Trigonal Ga8Bi4As3Sb from first principles

This crystal was derived from In8P4As3Sb (P3m1; itself made from InP by substitution) by replacing In by Ga, then replacing P by Bi.

How was it computed?
r2SCAN: meta-GGA DFT (VASP), gave the structure
PBEsol: plane-wave DFT (VASP), relaxed for itself
PET-OMAD-S: machine-learned potential, relaxed for itself

Computing times, on virtual CPUs of a shared Intel Xeon server
Method | k-points | One run
r2SCAN (VASP) | 6×6×1 | not given
PBEsol (VASP) | 6×6×1 | not given
r2SCAN+D3(BJ) (GPAW) | 6×6×1 | 38 min on 8 CPUs
MS0 (VASP) | 6×6×1 | not given
HSE06 (VASP) | 8×8×1 | not given
PET-OMAD-S | n/a | under 1 s on 1 CPU
One run is the wall time to compute the 16-atom cell from scratch, at fixed geometry with those k-points, plus any analysis of its bands, orbitals and charges, which differs between methods. HSE06 (VASP) takes its exact exchange from every second k-point along each axis.

Optical values are for the mean permittivity over polarisations, from direct transitions, broadened by 0.1 eV or more, and lack excitons, local fields and phonons. They have a k-mesh of their own (8×8×2), which can leave them a few per cent off. In tests on known crystals, the index and extinction at 193 nm were typically 0.1 off, and at times 0.6.

What does the calculation predict?
Property | r2SCAN | PBEsol | PET-OMAD-S
Formation energy (eV/atom) | −0.131 | −0.033 | −0.049
Volume per atom (Å³) | 28.05 | 27.80 | 27.75
Reflectance at 589 nm (%) | 43.2 | 47.6 | n/a
Refractive index at 589 nm | 4.50 | 4.64 | n/a
Extinction coefficient at 193 nm | 2.32 | 2.26 | n/a
Bulk modulus (GPa) | n/a | n/a | 46

It has no band gap in r2SCAN. It has none in HSE06 either.

What is known of its stability?
At 0 K, PET-OMAD-S finds no imaginary vibration in a supercell of 64 atoms.

Where are the atoms?
The crystal is trigonal (P3m1). Its primitive cell in POSCAR format:
Ga8Bi4As3Sb
1.0
2.141 0 3.7084
2.141 0 -3.7084
0 28.2629 0
Bi As Ga Sb
4 3 8 1
Direct
0.3333 0.6667 0.1011
0.3333 0.6667 0.3478
0.6667 0.3333 0.7085
0.6667 0.3333 0.9682
0.6667 0.3333 0.2254
0.6667 0.3333 0.472
0.3333 0.6667 0.5858
0.6667 0.3333 0.1381
0.3333 0.6667 0.0046
0.6667 0.3333 0.3848
0.3333 0.6667 0.2505
0.6667 0.3333 0.6108
0.3333 0.6667 0.4977
0.6667 0.3333 0.8711
0.3333 0.6667 0.7446
0.3333 0.6667 0.8389